Relaxed structures: InN

One point defect at a time was put into InN: In vacancy; Li interstitial. The perfect cell has 36 atoms. Its lattice was held, and the atoms relaxed.

A neutral Li interstitial in InN (P63mc), 36-atom cell, relaxed in PBE (VASP):
{"group": "R3m", "cell": {"a": 10.748, "c": 17.372}, "sites": [["In", "9b", 0.1002, 0.5501, 0.5043], ["In", "9b", 0.1069, 0.5534, 0.1646], ["In", "9b", 0.1107, 0.2215, 0.1658], ["In", "9b", 0.2193, 0.4385, 0.3278], ["In", "9b", 0.2214, 0.1107, 0.3346], ["In", "9b", 0.2217, 0.4434, 0.6666], ["Li", "3a", 0, 0, 0.7574], ["N", "9b", 0.1092, 0.2185, 0.2919], ["N", "9b", 0.1101, 0.5551, 0.6284], ["N", "9b", 0.1107, 0.5554, 0.2911], ["N", "9b", 0.2117, 0.1058, 0.7902], ["N", "9b", 0.2195, 0.1098, 0.1254], ["N", "9b", 0.2222, 0.1111, 0.4602]]}
